Relaxed structures: GeSi13

In GeSi13, one Si atom in 65 (site 7 of 7) was replaced by P, Ga or As. All runs used one cell of 70 atoms, in which the atoms and the lattice relaxed.

GeSi13 (Cm), relaxed in r2SCAN:
{"group": "Cm", "cell": {"a": 6.682, "b": 27.024, "c": 3.859, "beta": 125.24}, "sites": [["Ge", "2a", 0.4993, 0.5, 0.4992], ["Si", "2a", 0.2422, 0.5, 0.7421], ["Si", "4b", 0.0002, 0.1435, 0.5002], ["Si", "4b", 0.0005, 0.2857, 0.5005], ["Si", "4b", 0.251, 0.2146, 0.7511], ["Si", "4b", 0.2512, 0.3569, 0.7512], ["Si", "4b", 0.2517, 0.0727, 0.7517], ["Si", "4b", 0.4996, 0.0721, 0.4996]]}

GeSi13 (Cm), relaxed in PBEsol:
{"group": "Cm", "cell": {"a": 6.67, "b": 26.976, "c": 3.852, "beta": 125.24}, "sites": [["Ge", "2a", 0.4994, 0.5, 0.4993], ["Si", "2a", 0.2416, 0.5, 0.7416], ["Si", "4b", 0.0002, 0.1436, 0.5002], ["Si", "4b", 0.0005, 0.2858, 0.5005], ["Si", "4b", 0.2512, 0.2146, 0.7512], ["Si", "4b", 0.2513, 0.3569, 0.7513], ["Si", "4b", 0.2517, 0.0728, 0.7518], ["Si", "4b", 0.4996, 0.0721, 0.4996]]}

GeSi13 (Cm), relaxed in r2SCAN+rVV10:
{"group": "Cm", "cell": {"a": 6.671, "b": 26.978, "c": 3.852, "beta": 125.24}, "sites": [["Ge", "2a", 0.0007, 0, 0.5008], ["Si", "2a", 0.2577, 0, 0.2578], ["Si", "4b", 0.0004, 0.428, 0.5004], ["Si", "4b", 0.2484, 0.4273, 0.2483], ["Si", "4b", 0.2488, 0.1431, 0.2488], ["Si", "4b", 0.249, 0.2854, 0.2489], ["Si", "4b", 0.4995, 0.2142, 0.4995], ["Si", "4b", 0.4998, 0.3565, 0.4998]]}

GeSi13 (started in Cm), relaxed in HSE06:
{"group": "Imm2", "cell": {"a": 3.858, "b": 26.998, "c": 5.455}, "sites": [["Ge", "2a", 0, 0, 0.4993], ["Si", "2b", 0, 0.5, 0.7416], ["Si", "4d", 0, 0.0728, 0.7517], ["Si", "4d", 0, 0.1436, 0.5002], ["Si", "4d", 0, 0.2146, 0.7511], ["Si", "4d", 0, 0.2857, 0.5005], ["Si", "4d", 0, 0.3569, 0.7513], ["Si", "4d", 0, 0.4279, 0.4996]]}

P substituting for Si (site 7 of 7) in GeSi13 (Cm), 1 in 65, relaxed in r2SCAN:
70
Lattice="-7.6969 0 -5.453 -3.8517 0 10.9107 5.7743 13.5043 -2.7288" pbc="T T T"
Si -5.777 3.887 -5.454
Si -1.931 11.55 -5.45
Si -3.847 3.853 -4.108
Si -3.849 7.696 -4.097
Si -3.853 11.533 -4.094
Si -0.005 11.555 -4.107
Si -7.694 0 -4.013
Si -3.848 1.932 -2.732
Si -7.705 1.954 -2.721
Si -3.848 5.772 -2.726
Si -0.001 5.791 -2.73
Si -3.848 9.618 -2.729
Si 0.011 9.632 -2.74
Si -5.779 1.949 -1.378
Si -1.917 1.951 -1.377
Si -5.776 5.793 -1.372
Si -1.925 5.794 -1.368
Si 1.927 5.8 -1.376
Si -1.918 9.638 -1.379
Si 1.92 9.643 -1.362
Ge -5.776 0 0.011
Ge -1.913 0 0.009
Si -5.763 3.872 -0.012
Si -1.939 3.87 -0.008
Si -5.775 7.713 -0.001
Si -1.921 7.718 -0.007
Si 1.926 7.716 -0.006
Si -1.924 11.553 -0.009
Si 1.922 11.563 0.01
Si -7.693 3.867 1.35
Si -7.71 0 1.414
Si -3.845 0 1.418
Si -3.855 3.861 1.367
Si -0.009 3.862 1.353
Si -3.847 7.705 1.353
Si 0.002 7.705 1.356
Si -3.829 11.523 1.36
Si -0.015 11.524 1.356
Si -3.853 1.941 2.739
Si -7.698 1.951 2.719
Si -7.695 5.786 2.722
Si -3.849 5.788 2.723
Si -0.005 5.785 2.72
Si -3.855 9.618 2.728
Si 0.007 9.621 2.729
Si -9.603 1.982 4.089
Si -5.79 1.981 4.085
Si -1.93 1.972 4.088
Si -5.773 5.8 4.084
Si -1.926 5.808 4.084
Si -5.784 9.642 4.082
Si 1.931 9.637 4.093
Si -1.924 9.651 4.074
Si -5.779 7.719 5.449
Si -1.925 11.573 5.45
Ge -9.634 0 5.456
Ge -5.763 0 5.456
Ge -1.938 0 5.452
Si -5.767 3.883 5.457
Si -1.925 3.887 5.453
Si -1.926 7.732 5.456
Si 1.933 11.557 5.467
Si -3.843 3.867 6.822
Si -3.853 7.711 6.809
Si -0.002 7.711 6.814
Si 0.005 11.554 6.805
P -7.699 0 6.876
Si -3.848 0 6.893
Si -3.841 1.948 8.196
Si -0.016 9.634 8.174

P substituting for Si (site 7 of 7) in GeSi13 (Cm), 1 in 65, relaxed in PBEsol:
70
Lattice="-7.6884 0 -5.4409 -3.8462 0 10.8845 5.7673 13.4758 -2.7218" pbc="T T T"
Si -5.772 3.883 -5.44
Si -1.93 11.522 -5.436
Si -3.843 3.844 -4.101
Si -3.845 7.676 -4.089
Si -3.85 11.504 -4.085
Si -0.005 11.53 -4.099
Si -7.685 0 -4
Si -3.843 1.926 -2.728
Si -7.697 1.953 -2.714
Si -3.844 5.758 -2.718
Si -0.002 5.779 -2.723
Si -3.844 9.593 -2.722
Si 0.013 9.61 -2.735
Si -5.772 1.946 -1.377
Si -1.916 1.948 -1.376
Si -5.77 5.782 -1.372
Si -1.923 5.783 -1.365
Si 1.925 5.789 -1.375
Si -1.915 9.617 -1.379
Si 1.916 9.624 -1.358
Ge -5.769 0 0.013
Ge -1.909 0 0.01
Si -5.755 3.866 -0.013
Si -1.939 3.863 -0.008
Si -5.769 7.697 -0.002
Si -1.917 7.704 -0.007
Si 1.924 7.7 -0.005
Si -1.921 11.527 -0.01
Si 1.919 11.539 0.012
Si -7.682 3.859 1.342
Si -0.011 3.854 1.347
Si -3.842 7.687 1.347
Si -7.703 0 1.412
Si -3.84 0 1.416
Si -3.851 3.852 1.364
Si 0.002 7.687 1.351
Si -3.823 11.495 1.358
Si -0.016 11.497 1.353
Si -7.689 1.949 2.712
Si -3.849 1.937 2.734
Si -7.685 5.772 2.715
Si -3.843 5.776 2.717
Si -0.005 5.771 2.713
Si -3.851 9.593 2.722
Si 0.009 9.598 2.724
Si -9.59 1.981 4.08
Si -5.784 1.979 4.075
Si -1.929 1.971 4.078
Si -5.765 5.789 4.073
Si -1.924 5.8 4.074
Si -5.778 9.622 4.069
Si -1.922 9.632 4.062
Si 1.93 9.617 4.084
Ge -9.622 0 5.445
Ge -5.756 0 5.445
Ge -1.937 0 5.438
Si -5.758 3.878 5.446
Si -1.922 3.883 5.441
Si -5.773 7.705 5.435
Si -1.923 7.718 5.444
Si -1.922 11.55 5.435
Si 1.933 11.53 5.457
Si -3.837 3.859 6.806
Si -3.849 7.694 6.791
Si -0.002 7.693 6.798
Si 0.005 11.528 6.787
P -7.689 0 6.857
Si -3.843 0 6.88
Si -3.834 1.945 8.179
Si -0.018 9.613 8.155

P substituting for Si (site 7 of 7) in GeSi13 (Cm), 1 in 65, relaxed in r2SCAN+rVV10:
70
Lattice="-7.6877 0 -5.4437 -3.8473 0 10.8923 5.7675 13.4746 -2.7243" pbc="T T T"
Si -5.77 3.878 -5.444
Si -1.929 11.525 -5.439
Si -3.842 3.843 -4.102
Si -3.844 7.678 -4.091
Si -3.849 11.508 -4.087
Si -0.005 11.531 -4.1
Si -7.685 0 -4.007
Si -7.696 1.95 -2.715
Si -3.843 1.926 -2.727
Si -3.844 5.758 -2.721
Si -0.001 5.778 -2.725
Si -3.843 9.596 -2.724
Si 0.011 9.611 -2.736
Si -5.772 1.944 -1.376
Si -1.915 1.945 -1.375
Si -5.769 5.78 -1.371
Si -1.922 5.781 -1.366
Si 1.925 5.787 -1.374
Si -1.916 9.617 -1.378
Si 1.917 9.623 -1.36
Ge -5.769 0 0.012
Ge -1.911 0 0.01
Si -5.756 3.863 -0.011
Si -1.937 3.861 -0.007
Si -5.768 7.696 -0.001
Si -1.918 7.702 -0.007
Si 1.923 7.699 -0.005
Si -1.922 11.528 -0.009
Si 1.919 11.539 0.011
Si -7.683 3.858 1.347
Si -0.01 3.853 1.35
Si -3.843 7.688 1.35
Si -7.701 0 1.41
Si -3.841 0 1.414
Si -3.85 3.852 1.364
Si 0.002 7.688 1.353
Si -3.824 11.498 1.358
Si -0.015 11.499 1.354
Si -7.689 1.946 2.715
Si -3.848 1.936 2.735
Si -7.686 5.773 2.718
Si -3.844 5.776 2.719
Si -0.005 5.772 2.716
Si -3.85 9.596 2.724
Si 0.007 9.6 2.725
Si -9.592 1.977 4.082
Si -5.783 1.975 4.078
Si -1.928 1.967 4.081
Si -5.766 5.787 4.077
Si -1.924 5.797 4.077
Si -5.777 9.621 4.074
Si -1.922 9.631 4.066
Si 1.929 9.617 4.086
Ge -9.623 0 5.448
Ge -5.756 0 5.447
Ge -1.937 0 5.443
Si -5.76 3.874 5.449
Si -1.923 3.878 5.444
Si -5.772 7.703 5.44
Si -1.924 7.716 5.447
Si -1.923 11.549 5.441
Si 1.931 11.532 5.459
Si -3.838 3.858 6.81
Si -3.849 7.694 6.797
Si -0.002 7.694 6.802
Si 0.005 11.529 6.793
P -7.69 0 6.861
Si -3.844 0 6.88
Si -3.836 1.943 8.183
Si -0.017 9.614 8.161

P substituting for Si (site 7 of 7) in GeSi13 (Cm), 1 in 65, relaxed in HSE06:
70
Lattice="-7.7039 0 -5.455 -3.8478 0 10.9043 5.7759 13.4789 -2.7246" pbc="T T T"
Si -5.783 3.882 -5.454
Si -1.935 11.526 -5.447
Si -3.852 3.845 -4.111
Si -3.853 7.68 -4.1
Si -3.858 11.508 -4.095
Si -0.008 11.531 -4.107
Si -7.7 0 -4.014
Si -3.85 1.927 -2.732
Si -7.711 1.953 -2.722
Si -3.851 5.759 -2.726
Si -0.002 5.78 -2.728
Si -3.851 9.597 -2.729
Si 0.01 9.612 -2.739
Si -5.783 1.948 -1.382
Si -1.919 1.948 -1.378
Si -5.78 5.783 -1.376
Si -1.927 5.783 -1.37
Si 1.927 5.789 -1.376
Si -1.921 9.619 -1.381
Si 1.919 9.624 -1.362
Ge -5.779 0 0.009
Ge -1.913 0 0.009
Si -5.766 3.867 -0.014
Si -1.94 3.865 -0.008
Si -5.778 7.699 -0.004
Si -1.921 7.705 -0.008
Si 1.927 7.702 -0.004
Si -1.925 11.53 -0.008
Si 1.922 11.54 0.012
Si -7.696 3.86 1.343
Si -3.848 7.69 1.349
Si -7.713 0 1.411
Si -3.848 0 1.417
Si -3.857 3.855 1.362
Si -0.009 3.856 1.351
Si 0.002 7.69 1.354
Si -3.831 11.498 1.357
Si -0.016 11.501 1.356
Si -7.701 1.949 2.716
Si -3.854 1.938 2.737
Si -7.697 5.774 2.717
Si -3.849 5.777 2.721
Si -0.003 5.773 2.72
Si -3.855 9.597 2.725
Si 0.009 9.601 2.728
Si -9.607 1.98 4.082
Si -5.791 1.978 4.08
Si -1.93 1.971 4.085
Si -5.774 5.789 4.078
Si -1.925 5.799 4.08
Si -5.784 9.623 4.075
Si -1.924 9.634 4.069
Si 1.934 9.618 4.09
Ge -9.637 0 5.449
Si -5.778 7.705 5.444
Si -1.922 11.552 5.447
Ge -5.762 0 5.453
Ge -1.936 0 5.45
Si -5.767 3.878 5.453
Si -1.923 3.882 5.45
Si -1.923 7.72 5.454
Si 1.938 11.533 5.467
Si -3.842 3.861 6.815
Si -3.852 7.696 6.803
Si 0.001 7.696 6.81
Si 0.009 11.531 6.801
P -7.699 0 6.866
Si -3.848 0 6.89
Si -3.838 1.946 8.192
Si -0.012 9.614 8.172

Ga substituting for Si (site 7 of 7) in GeSi13 (Cm), 1 in 65, relaxed in r2SCAN:
70
Lattice="-7.7095 0 -5.4642 -3.8582 0 10.9333 5.7838 13.5246 -2.7345" pbc="T T T"
Si -5.778 3.876 -5.466
Si -1.918 11.578 -5.469
Si -7.708 0 -4.068
Si -3.855 3.884 -4.093
Si -3.854 7.732 -4.104
Si 0.007 11.54 -4.099
Si -3.851 11.561 -4.11
Si -7.702 1.947 -2.734
Si -3.856 1.982 -2.716
Si -3.855 5.811 -2.738
Si 0.002 5.793 -2.735
Si -3.855 9.65 -2.733
Si -0.009 9.635 -2.723
Si -5.777 1.985 -1.364
Si -1.932 1.984 -1.367
Si -5.779 5.807 -1.368
Si -1.927 5.807 -1.374
Si 1.926 5.803 -1.367
Si -1.933 9.65 -1.363
Si 1.933 9.647 -1.38
Ge -9.631 0 0.002
Ge -5.78 0 -0.01
Ge -1.935 0 -0.01
Si -5.792 3.89 0.011
Si -1.914 3.892 0.006
Si -5.782 7.731 0
Si -1.932 7.726 0.003
Si 1.926 7.73 0
Si -1.929 11.576 0.005
Si 1.933 11.567 -0.012
Si -7.704 0 1.416
Si -3.858 0 1.411
Si -7.717 3.875 1.371
Si -3.851 3.878 1.354
Si 0.008 3.877 1.367
Si -3.858 7.722 1.368
Si -0.003 7.722 1.362
Si -3.872 11.564 1.352
Si 0.012 11.563 1.353
Si -7.712 1.949 2.739
Si -3.851 1.957 2.723
Si -7.716 5.799 2.738
Si -3.857 5.795 2.734
Si 0.003 5.8 2.736
Si -3.852 9.649 2.733
Si -0.009 9.646 2.728
Si -9.656 1.96 4.087
Si -5.772 1.962 4.087
Si -1.925 1.964 4.089
Si -5.786 5.803 4.097
Si -1.928 5.793 4.095
Si -5.776 9.648 4.102
Si -1.929 9.64 4.106
Si 1.919 9.651 4.085
Ge -9.647 0 5.447
Ge -5.783 0 5.445
Si -5.792 3.878 5.463
Si -1.93 3.875 5.466
Si -5.781 7.725 5.47
Si -1.929 7.713 5.461
Si -1.93 11.543 5.483
Si 1.914 11.572 5.453
Si -3.864 3.873 6.82
Si -3.854 7.717 6.831
Si -0.001 7.718 6.825
Si -0.006 11.541 6.831
Ga -7.712 0 6.909
Si -3.864 0 6.864
Si -3.87 1.953 8.188
Si 0.011 9.633 8.204

Ga substituting for Si (site 7 of 7) in GeSi13 (Cm), 1 in 65, relaxed in PBEsol:
70
Lattice="-7.6936 0 -5.4541 -3.8507 0 10.9139 5.7722 13.5011 -2.7299" pbc="T T T"
Si -5.765 3.87 -5.456
Si -1.913 11.557 -5.459
Si -7.692 0 -4.059
Si -3.847 3.879 -4.086
Si -3.846 7.719 -4.097
Si -3.842 11.539 -4.103
Si 0.007 11.516 -4.091
Si -7.685 1.944 -2.729
Si -3.848 1.98 -2.711
Si -3.847 5.802 -2.734
Si 0.003 5.783 -2.73
Si -3.848 9.632 -2.728
Si -0.01 9.615 -2.717
Si -5.765 1.985 -1.361
Si -1.927 1.984 -1.364
Si -5.767 5.799 -1.365
Si -1.923 5.798 -1.373
Si 1.922 5.794 -1.364
Si -1.93 9.632 -1.359
Si 1.93 9.629 -1.38
Ge -9.611 0 0.003
Ge -5.769 0 -0.012
Ge -1.931 0 -0.012
Si -5.782 3.886 0.013
Si -1.908 3.888 0.006
Si -5.769 7.719 0
Si -1.929 7.712 0.004
Si 1.922 7.717 0
Si 1.93 11.545 -0.013
Si -1.925 11.554 0.005
Si -3.842 3.872 1.35
Si -3.865 11.542 1.349
Si 0.013 11.54 1.35
Si -7.687 0 1.417
Si -3.851 0 1.412
Si -7.703 3.869 1.37
Si 0.01 3.871 1.365
Si -3.85 7.707 1.366
Si -0.003 7.707 1.359
Si -7.697 1.947 2.735
Si -3.842 1.956 2.717
Si -7.701 5.789 2.734
Si -3.85 5.784 2.73
Si 0.004 5.79 2.732
Si -3.844 9.631 2.728
Si -0.01 9.627 2.723
Si -9.638 1.959 4.079
Si -5.759 1.961 4.079
Si -1.921 1.962 4.081
Si -5.775 5.794 4.089
Si -1.924 5.782 4.087
Si -5.763 9.63 4.095
Si -1.925 9.622 4.098
Si 1.914 9.634 4.076
Ge -9.624 0 5.438
Ge -5.775 0 5.435
Si 1.909 11.55 5.442
Si -5.782 3.874 5.453
Si -1.926 3.869 5.456
Si -5.768 7.711 5.462
Si -1.925 7.699 5.45
Si -1.926 11.521 5.473
Si -3.858 3.868 6.806
Si -3.845 7.703 6.819
Si -0.001 7.703 6.811
Si -0.006 11.517 6.82
Ga -7.697 0 6.902
Si -3.858 0 6.854
Si -3.863 1.951 8.172
Si 0.013 9.613 8.19

Ga substituting for Si (site 7 of 7) in GeSi13 (Cm), 1 in 65, relaxed in r2SCAN+rVV10:
70
Lattice="-7.6943 0 -5.4536 -3.8528 0 10.9153 5.7736 13.5031 -2.7308" pbc="T T T"
Si -5.767 3.869 -5.456
Si -1.914 11.56 -5.459
Si -7.692 0 -4.06
Si -3.846 3.878 -4.085
Si -3.846 7.72 -4.096
Si -3.843 11.543 -4.102
Si 0.007 11.522 -4.091
Si -7.687 1.943 -2.728
Si -3.85 1.978 -2.712
Si -3.847 5.802 -2.733
Si 0.003 5.784 -2.731
Si -3.848 9.635 -2.728
Si -0.009 9.62 -2.719
Si -5.766 1.981 -1.36
Si -1.928 1.98 -1.365
Si -5.768 5.798 -1.364
Si -1.923 5.798 -1.371
Si 1.923 5.794 -1.364
Si -1.929 9.635 -1.36
Si 1.93 9.632 -1.378
Ge -9.614 0 0.003
Ge -5.77 0 -0.01
Ge -1.932 0 -0.011
Si -5.782 3.883 0.012
Si -1.911 3.885 0.005
Si -5.771 7.719 0
Si -1.929 7.714 0.004
Si 1.922 7.718 -0.001
Si 1.93 11.549 -0.013
Si -1.925 11.558 0.005
Si -7.689 0 1.414
Si -3.851 0 1.409
Si -7.703 3.868 1.371
Si -3.844 3.871 1.352
Si 0.008 3.87 1.365
Si -3.851 7.709 1.367
Si -0.003 7.71 1.361
Si -3.864 11.546 1.351
Si 0.012 11.545 1.351
Si -7.698 1.945 2.735
Si -3.844 1.954 2.718
Si -7.702 5.789 2.735
Si -3.851 5.785 2.73
Si 0.003 5.79 2.731
Si -3.846 9.634 2.729
Si -0.009 9.631 2.724
Si -9.637 1.957 4.082
Si -5.761 1.958 4.082
Si -1.922 1.96 4.082
Si -5.776 5.793 4.091
Si -1.925 5.783 4.089
Si -5.765 9.633 4.096
Si -1.925 9.625 4.099
Si 1.916 9.636 4.078
Ge -9.63 0 5.439
Ge -5.775 0 5.436
Si 1.909 11.555 5.443
Si -5.783 3.872 5.455
Si -1.927 3.868 5.457
Si -5.771 7.713 5.462
Si -1.927 7.701 5.452
Si -1.929 11.526 5.473
Si -3.858 3.867 6.809
Si -3.847 7.705 6.82
Si -0.002 7.705 6.813
Si -0.007 11.523 6.82
Ga -7.698 0 6.898
Si -3.858 0 6.853
Si -3.865 1.949 8.174
Si 0.01 9.618 8.19

Ga substituting for Si (site 7 of 7) in GeSi13 (Cm), 1 in 65, relaxed in HSE06:
70
Lattice="-7.7137 0 -5.4589 -3.8605 0 10.9229 5.7871 13.5126 -2.732" pbc="T T T"
Si -5.782 3.875 -5.46
Si -1.92 11.565 -5.462
Si -7.715 0 -4.061
Si -3.856 3.885 -4.09
Si -3.856 7.726 -4.101
Si -3.853 11.548 -4.108
Si 0.005 11.526 -4.095
Si -7.707 1.947 -2.73
Si -3.862 1.989 -2.709
Si -3.857 5.809 -2.734
Si 0.002 5.789 -2.733
Si -3.857 9.641 -2.73
Si -0.009 9.624 -2.719
Si -5.782 1.986 -1.363
Si -1.931 1.985 -1.367
Si -5.783 5.802 -1.367
Si -1.927 5.803 -1.373
Si 1.927 5.8 -1.366
Si -1.935 9.641 -1.362
Si 1.935 9.638 -1.381
Ge -9.634 0 0.004
Ge -5.783 0 -0.009
Ge -1.939 0 -0.009
Si -5.797 3.889 0.013
Si -1.916 3.891 0.006
Si -5.785 7.724 -0.001
Si -1.933 7.72 0.005
Si 1.927 7.724 0
Si -1.929 11.564 0.006
Si 1.935 11.555 -0.011
Si -3.872 11.549 1.348
Si 0.014 11.548 1.348
Si -7.706 0 1.415
Si -3.861 0 1.412
Si -7.722 3.872 1.37
Si -3.853 3.875 1.351
Si 0.008 3.873 1.365
Si -3.86 7.713 1.366
Si -0.002 7.714 1.361
Si -7.716 1.948 2.738
Si -3.852 1.958 2.721
Si -7.72 5.793 2.737
Si -3.86 5.789 2.732
Si 0.003 5.794 2.733
Si -3.855 9.637 2.731
Si -0.009 9.636 2.727
Si -9.659 1.963 4.08
Si -5.773 1.965 4.08
Si -1.927 1.964 4.083
Si -5.789 5.798 4.093
Si -1.929 5.787 4.09
Si -5.779 9.639 4.097
Si -1.929 9.627 4.1
Si 1.922 9.642 4.08
Ge -9.662 0 5.44
Ge -5.781 0 5.437
Si 1.914 11.561 5.448
Si -5.796 3.876 5.459
Si -1.931 3.871 5.461
Si -5.784 7.718 5.465
Si -1.931 7.704 5.457
Si -1.935 11.523 5.482
Si -3.865 3.871 6.812
Si -3.856 7.71 6.824
Si -0.001 7.709 6.818
Si -0.005 11.528 6.823
Ga -7.713 0 6.903
Si -3.861 0 6.858
Si -3.873 1.952 8.18
Si 0.011 9.622 8.196

As substituting for Si (site 7 of 7) in GeSi13 (Cm), 1 in 65, relaxed in r2SCAN:
70
Lattice="-7.705 0 -5.4647 -3.855 0 10.9329 5.78 13.5115 -2.7341" pbc="T T T"
Si -5.783 3.888 -5.465
Si -1.931 11.555 -5.461
Si -3.851 3.878 -4.116
Si -3.853 7.709 -4.105
Si -3.855 11.54 -4.105
Si -0.014 11.549 -4.101
Si -7.719 0 -4.025
Si -7.711 1.956 -2.727
Si -3.851 2.002 -2.693
Si -3.853 5.79 -2.731
Si 0 5.794 -2.734
Si -3.852 9.628 -2.734
Si 0.004 9.629 -2.736
Si -5.794 1.963 -1.367
Si -1.911 1.964 -1.367
Si -5.78 5.799 -1.373
Si -1.926 5.799 -1.372
Si 1.928 5.803 -1.376
Si -1.925 9.639 -1.375
Si 1.925 9.642 -1.369
Ge -5.78 0 0.009
Ge -1.927 0 0.008
Si -5.776 3.883 -0.002
Si -1.931 3.882 -0.001
Si -5.78 7.717 0
Si -1.925 7.72 -0.003
Si 1.927 7.72 -0.003
Si -1.926 11.56 -0.009
Si 1.93 11.562 0.001
Si -3.844 11.521 1.347
Si -0.006 11.522 1.345
Si -7.712 0 1.414
Si -3.854 0 1.42
Si -7.705 3.872 1.359
Si -3.855 3.869 1.365
Si -0.004 3.87 1.362
Si -3.852 7.708 1.359
Si 0 7.708 1.358
Si -3.85 1.949 2.735
Si -7.706 1.952 2.725
Si -7.705 5.791 2.731
Si -3.853 5.792 2.731
Si -0.002 5.792 2.731
Si -3.858 9.623 2.734
Si 0.004 9.625 2.731
Si -9.624 1.99 4.082
Si -5.786 1.99 4.079
Si -1.93 1.971 4.094
Si -5.78 5.803 4.092
Si -1.928 5.802 4.093
Si -5.784 9.641 4.096
Si -1.926 9.634 4.082
Si 1.929 9.637 4.095
Ge -9.707 0 5.418
Ge -5.708 0 5.419
Ge -1.928 0 5.462
Si -5.776 3.887 5.465
Si -1.927 3.883 5.465
Si -5.782 7.72 5.465
Si -1.928 7.722 5.468
Si -1.926 11.51 5.506
Si 1.928 11.557 5.468
Si -3.851 3.874 6.829
Si -3.855 7.712 6.826
Si -0.001 7.712 6.827
Si 0.014 11.547 6.832
As -7.708 0 6.884
Si -3.837 0 6.902
Si -3.852 1.955 8.202
Si -0.006 9.629 8.198

As substituting for Si (site 7 of 7) in GeSi13 (Cm), 1 in 65, relaxed in PBEsol:
70
Lattice="-7.6937 0 -5.4525 -3.8501 0 10.9096 5.7719 13.4848 -2.7285" pbc="T T T"
Si -5.775 3.884 -5.452
Si -1.929 11.529 -5.449
Si -3.846 3.871 -4.109
Si -3.847 7.691 -4.097
Si -3.85 11.514 -4.096
Si -0.014 11.524 -4.093
Si -7.708 0 -4.011
Si -7.701 1.956 -2.721
Si -3.846 1.999 -2.687
Si -3.847 5.777 -2.724
Si 0 5.783 -2.728
Si -3.846 9.606 -2.727
Si 0.005 9.608 -2.73
Si -5.786 1.96 -1.364
Si -1.907 1.962 -1.364
Si -5.773 5.789 -1.371
Si -1.923 5.79 -1.37
Si 1.925 5.794 -1.375
Si -1.922 9.619 -1.374
Si 1.922 9.623 -1.367
Ge -5.772 0 0.01
Ge -1.924 0 0.009
Si -5.767 3.877 -0.002
Si -1.93 3.877 -0.001
Si -5.772 7.702 0
Si -1.922 7.706 -0.003
Si 1.924 7.705 -0.003
Si -1.923 11.535 -0.01
Si 1.927 11.538 0.002
Si -3.837 11.494 1.345
Si -0.006 11.495 1.342
Si -7.701 0 1.414
Si -3.849 0 1.42
Si -7.694 3.866 1.354
Si -3.85 3.862 1.361
Si -0.005 3.864 1.357
Si -3.847 7.691 1.354
Si 0 7.692 1.354
Si -7.695 1.95 2.719
Si -3.845 1.947 2.73
Si -7.694 5.779 2.726
Si -3.848 5.78 2.726
Si -0.002 5.78 2.725
Si -3.854 9.601 2.729
Si 0.005 9.602 2.727
Si -9.609 1.991 4.074
Si -5.778 1.99 4.07
Si -1.928 1.97 4.085
Si -5.772 5.793 4.083
Si -1.925 5.793 4.084
Si -5.777 9.621 4.086
Si -1.924 9.614 4.072
Si 1.927 9.617 4.086
Ge -9.696 0 5.408
Ge -5.698 0 5.408
Ge -1.926 0 5.449
Si -5.767 3.882 5.455
Si -1.925 3.879 5.454
Si -5.774 7.705 5.454
Si -1.925 7.708 5.457
Si -1.924 11.486 5.494
Si 1.926 11.531 5.457
Si -3.845 3.867 6.815
Si -3.851 7.696 6.81
Si -0.001 7.695 6.811
Si 0.014 11.523 6.817
As -7.697 0 6.869
Si -3.83 0 6.891
Si -3.846 1.953 8.185
Si -0.008 9.608 8.18

As substituting for Si (site 7 of 7) in GeSi13 (Cm), 1 in 65, relaxed in r2SCAN+rVV10:
70
Lattice="-7.6963 0 -5.4523 -3.8507 0 10.9081 5.7735 13.4884 -2.7279" pbc="T T T"
Si -5.777 3.882 -5.452
Si -1.929 11.536 -5.449
Si -3.847 3.87 -4.108
Si -3.849 7.695 -4.096
Si -3.851 11.521 -4.095
Si -0.013 11.53 -4.092
Si -7.71 0 -4.017
Si -7.703 1.953 -2.721
Si -3.847 1.996 -2.687
Si -3.848 5.779 -2.724
Si 0 5.784 -2.728
Si -3.848 9.612 -2.727
Si 0.005 9.613 -2.73
Si -5.787 1.958 -1.364
Si -1.909 1.96 -1.364
Si -5.774 5.789 -1.37
Si -1.924 5.79 -1.369
Si 1.926 5.794 -1.373
Si -1.923 9.623 -1.373
Si 1.923 9.626 -1.367
Ge -5.773 0 0.009
Ge -1.925 0 0.008
Si -5.769 3.876 -0.002
Si -1.929 3.875 -0.001
Si -5.774 7.704 0
Si -1.923 7.708 -0.003
Si 1.925 7.707 -0.003
Si -1.923 11.541 -0.009
Si 1.928 11.543 0.002
Si -3.839 11.502 1.345
Si -0.006 11.502 1.343
Si -7.703 0 1.41
Si -3.85 0 1.415
Si -7.696 3.865 1.355
Si -3.85 3.862 1.361
Si -0.004 3.863 1.358
Si -3.848 7.695 1.355
Si 0 7.695 1.355
Si -7.697 1.948 2.719
Si -3.846 1.945 2.73
Si -7.696 5.781 2.725
Si -3.849 5.781 2.725
Si -0.002 5.782 2.725
Si -3.854 9.607 2.728
Si 0.005 9.608 2.726
Si -9.613 1.987 4.073
Si -5.779 1.986 4.071
Si -1.928 1.967 4.085
Si -5.773 5.793 4.083
Si -1.926 5.793 4.084
Si -5.778 9.625 4.086
Si -1.924 9.618 4.073
Si 1.927 9.621 4.086
Ge -9.696 0 5.407
Ge -5.702 0 5.408
Ge -1.926 0 5.449
Si -5.769 3.88 5.454
Si -1.925 3.877 5.453
Si -5.775 7.707 5.453
Si -1.926 7.709 5.456
Si -1.924 11.492 5.493
Si 1.926 11.537 5.456
Si -3.847 3.867 6.814
Si -3.851 7.699 6.81
Si -0.001 7.699 6.811
Si 0.014 11.529 6.816
As -7.699 0 6.866
Si -3.832 0 6.885
Si -3.847 1.951 8.184
Si -0.007 9.613 8.179
